Relaxed structures: C10H10Ru

Shear strain was applied to C10H10Ru between [100] and [001]. The strain is the decrease of the right angle between them, in hundredths of a radian. Only the atoms relaxed in the strained cells.

C10H10Ru (Pnma), relaxed in HSE06+D3 (VASP):
{"group": "Pnma", "cell": {"a": 7.066, "b": 8.868, "c": 12.79}, "sites": [["C", "4c", 0.0134, 0.25, 0.5792], ["C", "4c", 0.2461, 0.75, 0.6655], ["C", "8d", 0.0126, 0.6698, 0.9229], ["C", "8d", 0.089, 0.6198, 0.388], ["C", "8d", 0.1518, 0.1202, 0.1317], ["C", "8d", 0.2452, 0.1698, 0.8348], ["H", "4c", 0.1164, 0.75, 0.7101], ["H", "4c", 0.1467, 0.25, 0.5381], ["H", "8d", 0.0467, 0.5042, 0.4003], ["H", "8d", 0.1179, 0.5968, 0.9571], ["H", "8d", 0.1382, 0.0991, 0.8001], ["H", "8d", 0.1904, 0.0043, 0.1457], ["Ru", "4c", 0.2372, 0.25, 0.9954]]}

C10H10Ru (Pnma), relaxed in rVV10 (our DFT code):
{"group": "Pnma", "cell": {"a": 6.874, "b": 8.751, "c": 12.785}, "sites": [["C", "4c", 0.0246, 0.25, 0.5819], ["C", "4c", 0.247, 0.75, 0.6688], ["C", "8d", 0.0237, 0.668, 0.9201], ["C", "8d", 0.082, 0.6169, 0.3853], ["C", "8d", 0.1471, 0.1173, 0.1348], ["C", "8d", 0.2458, 0.168, 0.832], ["H", "4c", 0.1127, 0.75, 0.7136], ["H", "4c", 0.1632, 0.25, 0.5413], ["H", "8d", 0.0383, 0.001, 0.398], ["H", "8d", 0.1326, 0.5934, 0.9544], ["H", "8d", 0.1348, 0.0959, 0.7974], ["H", "8d", 0.1872, 0.5009, 0.1489], ["Ru", "4c", 0.2368, 0.25, 0.9955]]}

C10H10Ru (Pnma), relaxed in r2SCAN+D3(BJ) (our DFT code):
{"group": "Pnma", "cell": {"a": 6.93, "b": 8.685, "c": 12.729}, "sites": [["C", "4c", 0.0191, 0.25, 0.5803], ["C", "4c", 0.2448, 0.75, 0.6669], ["C", "8d", 0.018, 0.6678, 0.9216], ["C", "8d", 0.086, 0.6167, 0.3869], ["C", "8d", 0.1506, 0.1171, 0.133], ["C", "8d", 0.2442, 0.1679, 0.8336], ["H", "4c", 0.1121, 0.75, 0.7112], ["H", "4c", 0.1552, 0.25, 0.5393], ["H", "8d", 0.043, 0.0014, 0.3997], ["H", "8d", 0.1251, 0.593, 0.9559], ["H", "8d", 0.1345, 0.0956, 0.7994], ["H", "8d", 0.1905, 0.5012, 0.1467], ["Ru", "4c", 0.237, 0.25, 0.9954]]}

C10H10Ru (Pnma), +1.5% shear strain between [100] and [001], relaxed in HSE06+D3 (VASP):
{"group": "P2_1/m", "cell": {"a": 7.065, "b": 8.867, "c": 12.798, "beta": 90.86}, "sites": [["C", "2e", 0.0116, 0.25, 0.4204], ["C", "2e", 0.2411, 0.75, 0.3352], ["C", "2e", 0.251, 0.25, 0.8343], ["C", "2e", 0.4854, 0.75, 0.9204], ["C", "4f", 0.014, 0.6698, 0.0781], ["C", "4f", 0.0919, 0.6198, 0.6124], ["C", "4f", 0.1495, 0.1201, 0.8678], ["C", "4f", 0.2478, 0.1698, 0.1647], ["C", "4f", 0.2591, 0.6697, 0.6655], ["C", "4f", 0.3442, 0.6202, 0.3689], ["C", "4f", 0.4127, 0.1199, 0.1121], ["C", "4f", 0.4897, 0.1698, 0.5768], ["H", "2e", 0.1099, 0.75, 0.2909], ["H", "2e", 0.146, 0.25, 0.4614], ["H", "2e", 0.3528, 0.75, 0.9609], ["H", "2e", 0.3798, 0.25, 0.7901], ["H", "4f", 0.0494, 0.5041, 0.6], ["H", "4f", 0.1187, 0.5969, 0.044], ["H", "4f", 0.1412, 0.0992, 0.199], ["H", "4f", 0.1879, 0.0042, 0.8538], ["H", "4f", 0.305, 0.5042, 0.3549], ["H", "4f", 0.3671, 0.599, 0.7001], ["H", "4f", 0.3833, 0.0969, 0.5427], ["H", "4f", 0.4547, 0.0042, 0.0998], ["Ru", "2e", 0.2373, 0.25, 0.0042], ["Ru", "2e", 0.2628, 0.75, 0.5051]]}

C10H10Ru (Pnma), +1.5% shear strain between [100] and [001], relaxed in rVV10 (our DFT code):
{"group": "P2_1/m", "cell": {"a": 6.874, "b": 8.75, "c": 12.784, "beta": 90.86}, "sites": [["C", "2e", 0.0232, 0.25, 0.4184], ["C", "2e", 0.2432, 0.75, 0.3315], ["C", "2e", 0.2502, 0.25, 0.8308], ["C", "2e", 0.4742, 0.75, 0.9177], ["C", "4f", 0.0249, 0.668, 0.081], ["C", "4f", 0.0841, 0.6169, 0.6146], ["C", "4f", 0.1449, 0.1173, 0.8646], ["C", "4f", 0.2485, 0.168, 0.1677], ["C", "4f", 0.2574, 0.6679, 0.6683], ["C", "4f", 0.3499, 0.6173, 0.3657], ["C", "4f", 0.4197, 0.1169, 0.1148], ["C", "4f", 0.478, 0.168, 0.5793], ["H", "2e", 0.1077, 0.75, 0.2868], ["H", "2e", 0.1625, 0.25, 0.4594], ["H", "2e", 0.3362, 0.75, 0.9578], ["H", "2e", 0.3838, 0.25, 0.7864], ["H", "4f", 0.0401, 0.0011, 0.6018], ["H", "4f", 0.1333, 0.5934, 0.047], ["H", "4f", 0.1381, 0.0959, 0.202], ["H", "4f", 0.1848, 0.5009, 0.8505], ["H", "4f", 0.3095, 0.0009, 0.3515], ["H", "4f", 0.3683, 0.0933, 0.5449], ["H", "4f", 0.369, 0.5958, 0.7032], ["H", "4f", 0.4633, 0.5011, 0.1022], ["Ru", "2e", 0.2369, 0.25, 0.0041], ["Ru", "2e", 0.2633, 0.75, 0.5048]]}

C10H10Ru (Pnma), +1.5% shear strain between [100] and [001], relaxed in r2SCAN+D3(BJ) (our DFT code):
{"group": "P2_1/m", "cell": {"a": 6.922, "b": 8.686, "c": 12.738, "beta": 90.86}, "sites": [["C", "2e", 0.0178, 0.25, 0.4195], ["C", "2e", 0.2399, 0.75, 0.3337], ["C", "2e", 0.2524, 0.25, 0.8327], ["C", "2e", 0.479, 0.75, 0.9193], ["C", "4f", 0.0192, 0.6679, 0.0794], ["C", "4f", 0.0883, 0.6167, 0.6134], ["C", "4f", 0.1484, 0.1171, 0.8664], ["C", "4f", 0.2472, 0.1679, 0.1658], ["C", "4f", 0.2596, 0.6679, 0.6666], ["C", "4f", 0.3456, 0.6171, 0.3675], ["C", "4f", 0.4163, 0.1167, 0.1131], ["C", "4f", 0.4841, 0.1678, 0.578], ["H", "2e", 0.1056, 0.75, 0.2896], ["H", "2e", 0.155, 0.25, 0.4607], ["H", "2e", 0.3434, 0.75, 0.9598], ["H", "2e", 0.3844, 0.25, 0.7887], ["H", "4f", 0.0449, 0.0014, 0.6005], ["H", "4f", 0.1257, 0.5931, 0.0453], ["H", "4f", 0.1379, 0.0957, 0.1996], ["H", "4f", 0.1881, 0.5012, 0.8526], ["H", "4f", 0.3052, 0.0012, 0.3539], ["H", "4f", 0.3702, 0.5956, 0.701], ["H", "4f", 0.3759, 0.093, 0.5438], ["H", "4f", 0.4591, 0.5014, 0.1004], ["Ru", "2e", 0.2376, 0.25, 0.004], ["Ru", "2e", 0.2629, 0.75, 0.505]]}

C10H10Ru (Pnma), +3% shear strain between [100] and [001], relaxed in HSE06+D3 (VASP):
{"group": "P2_1/m", "cell": {"a": 7.065, "b": 8.867, "c": 12.799, "beta": 91.72}, "sites": [["C", "2e", 0.01, 0.25, 0.4203], ["C", "2e", 0.2365, 0.75, 0.3354], ["C", "2e", 0.2464, 0.25, 0.8333], ["C", "2e", 0.4838, 0.75, 0.9208], ["C", "4f", 0.0159, 0.6698, 0.0789], ["C", "4f", 0.0942, 0.6199, 0.6125], ["C", "4f", 0.146, 0.1201, 0.8669], ["C", "4f", 0.2512, 0.1697, 0.1639], ["C", "4f", 0.2627, 0.6698, 0.6658], ["C", "4f", 0.3403, 0.6201, 0.3692], ["C", "4f", 0.415, 0.1198, 0.1116], ["C", "4f", 0.4921, 0.1698, 0.5764], ["H", "2e", 0.1043, 0.75, 0.2911], ["H", "2e", 0.1454, 0.25, 0.4614], ["H", "2e", 0.352, 0.75, 0.9611], ["H", "2e", 0.3738, 0.25, 0.7887], ["H", "4f", 0.0514, 0.5042, 0.6], ["H", "4f", 0.1195, 0.597, 0.0447], ["H", "4f", 0.1453, 0.0991, 0.198], ["H", "4f", 0.184, 0.0042, 0.8527], ["H", "4f", 0.3007, 0.5042, 0.3553], ["H", "4f", 0.3716, 0.599, 0.7004], ["H", "4f", 0.3847, 0.0969, 0.5422], ["H", "4f", 0.457, 0.0042, 0.0995], ["Ru", "2e", 0.2373, 0.25, 0.0034], ["Ru", "2e", 0.2625, 0.75, 0.5054]]}

C10H10Ru (Pnma), +3% shear strain between [100] and [001], relaxed in rVV10 (our DFT code):
{"group": "P2_1/m", "cell": {"a": 6.874, "b": 8.75, "c": 12.785, "beta": 91.72}, "sites": [["C", "2e", 0.0216, 0.25, 0.4186], ["C", "2e", 0.2387, 0.75, 0.332], ["C", "2e", 0.2474, 0.25, 0.8304], ["C", "2e", 0.4729, 0.75, 0.9175], ["C", "4f", 0.0262, 0.668, 0.0822], ["C", "4f", 0.0864, 0.6169, 0.6147], ["C", "4f", 0.1427, 0.1172, 0.8639], ["C", "4f", 0.2513, 0.168, 0.1672], ["C", "4f", 0.2609, 0.6679, 0.6686], ["C", "4f", 0.3465, 0.6173, 0.3662], ["C", "4f", 0.4216, 0.1169, 0.1147], ["C", "4f", 0.4799, 0.1679, 0.5788], ["H", "2e", 0.1017, 0.75, 0.2877], ["H", "2e", 0.1617, 0.25, 0.4599], ["H", "2e", 0.3354, 0.75, 0.957], ["H", "2e", 0.3801, 0.25, 0.7864], ["H", "4f", 0.0422, 0.0011, 0.6018], ["H", "4f", 0.1341, 0.5935, 0.0485], ["H", "4f", 0.1415, 0.096, 0.2012], ["H", "4f", 0.1824, 0.5009, 0.8499], ["H", "4f", 0.3057, 0.0009, 0.3522], ["H", "4f", 0.3692, 0.0932, 0.5445], ["H", "4f", 0.3732, 0.5957, 0.7036], ["H", "4f", 0.465, 0.501, 0.1023], ["Ru", "2e", 0.2369, 0.25, 0.0037], ["Ru", "2e", 0.2631, 0.75, 0.5051]]}

C10H10Ru (Pnma), +3% shear strain between [100] and [001], relaxed in r2SCAN+D3(BJ) (our DFT code):
{"group": "P2_1/m", "cell": {"a": 6.923, "b": 8.686, "c": 12.739, "beta": 91.72}, "sites": [["C", "2e", 0.0164, 0.25, 0.4198], ["C", "2e", 0.2365, 0.75, 0.334], ["C", "2e", 0.2486, 0.25, 0.8322], ["C", "2e", 0.4773, 0.75, 0.9194], ["C", "4f", 0.0209, 0.6679, 0.0802], ["C", "4f", 0.0903, 0.6167, 0.6133], ["C", "4f", 0.1454, 0.1171, 0.8657], ["C", "4f", 0.2507, 0.1679, 0.1653], ["C", "4f", 0.2627, 0.6678, 0.6669], ["C", "4f", 0.3429, 0.6171, 0.368], ["C", "4f", 0.4187, 0.1167, 0.1128], ["C", "4f", 0.4857, 0.1678, 0.5771], ["H", "2e", 0.1013, 0.75, 0.2897], ["H", "2e", 0.1544, 0.25, 0.4613], ["H", "2e", 0.3424, 0.75, 0.9596], ["H", "2e", 0.3795, 0.25, 0.7881], ["H", "4f", 0.0467, 0.0014, 0.6003], ["H", "4f", 0.1266, 0.5931, 0.0461], ["H", "4f", 0.1422, 0.0957, 0.1989], ["H", "4f", 0.1849, 0.5012, 0.852], ["H", "4f", 0.3023, 0.0012, 0.3543], ["H", "4f", 0.3739, 0.5955, 0.7015], ["H", "4f", 0.3767, 0.0929, 0.5427], ["H", "4f", 0.4613, 0.5014, 0.1003], ["Ru", "2e", 0.2376, 0.25, 0.0036], ["Ru", "2e", 0.2628, 0.75, 0.5053]]}

C10H10Ru (Pnma), +4.5% shear strain between [100] and [001], relaxed in HSE06+D3 (VASP):
{"group": "P2_1/m", "cell": {"a": 7.066, "b": 8.867, "c": 12.801, "beta": 92.58}, "sites": [["C", "2e", 0.0084, 0.25, 0.4201], ["C", "2e", 0.2313, 0.75, 0.336], ["C", "2e", 0.2448, 0.25, 0.8331], ["C", "2e", 0.4831, 0.75, 0.9201], ["C", "4f", 0.0169, 0.6698, 0.0806], ["C", "4f", 0.0967, 0.6198, 0.6128], ["C", "4f", 0.1447, 0.1201, 0.8661], ["C", "4f", 0.2531, 0.1698, 0.1636], ["C", "4f", 0.2666, 0.6697, 0.6661], ["C", "4f", 0.3362, 0.6202, 0.3695], ["C", "4f", 0.4161, 0.1199, 0.1118], ["C", "4f", 0.4946, 0.1698, 0.5763], ["H", "2e", 0.0974, 0.75, 0.2921], ["H", "2e", 0.1447, 0.25, 0.4615], ["H", "2e", 0.3518, 0.75, 0.9599], ["H", "2e", 0.3719, 0.25, 0.7893], ["H", "4f", 0.0539, 0.5041, 0.6002], ["H", "4f", 0.1203, 0.597, 0.047], ["H", "4f", 0.1477, 0.0992, 0.1973], ["H", "4f", 0.1827, 0.0042, 0.8522], ["H", "4f", 0.296, 0.5043, 0.3558], ["H", "4f", 0.3763, 0.599, 0.7008], ["H", "4f", 0.3861, 0.0969, 0.5424], ["H", "4f", 0.4578, 0.0042, 0.0998], ["Ru", "2e", 0.2371, 0.25, 0.003], ["Ru", "2e", 0.2624, 0.75, 0.5058]]}

C10H10Ru (Pnma), +4.5% shear strain between [100] and [001], relaxed in r2SCAN+D3(BJ) (our DFT code):
{"group": "P2_1/m", "cell": {"a": 6.924, "b": 8.686, "c": 12.741, "beta": 92.58}, "sites": [["C", "2e", 0.015, 0.25, 0.4202], ["C", "2e", 0.2327, 0.75, 0.3343], ["C", "2e", 0.2458, 0.25, 0.8318], ["C", "2e", 0.4758, 0.75, 0.9191], ["C", "4f", 0.0222, 0.6679, 0.0814], ["C", "4f", 0.0923, 0.6167, 0.6132], ["C", "4f", 0.1432, 0.1171, 0.865], ["C", "4f", 0.2538, 0.1679, 0.1648], ["C", "4f", 0.2658, 0.6679, 0.6672], ["C", "4f", 0.3399, 0.6172, 0.3683], ["C", "4f", 0.4208, 0.1167, 0.1128], ["C", "4f", 0.4873, 0.1679, 0.5767], ["H", "2e", 0.0963, 0.75, 0.2901], ["H", "2e", 0.1537, 0.25, 0.4621], ["H", "2e", 0.3415, 0.75, 0.9589], ["H", "2e", 0.3759, 0.25, 0.7881], ["H", "4f", 0.0485, 0.0014, 0.6001], ["H", "4f", 0.1274, 0.5932, 0.0476], ["H", "4f", 0.1458, 0.0958, 0.1982], ["H", "4f", 0.1825, 0.5012, 0.8513], ["H", "4f", 0.299, 0.0012, 0.3547], ["H", "4f", 0.3775, 0.0929, 0.5422], ["H", "4f", 0.3777, 0.5955, 0.7019], ["H", "4f", 0.4632, 0.5014, 0.1004], ["Ru", "2e", 0.2378, 0.25, 0.0031], ["Ru", "2e", 0.2628, 0.75, 0.5055]]}
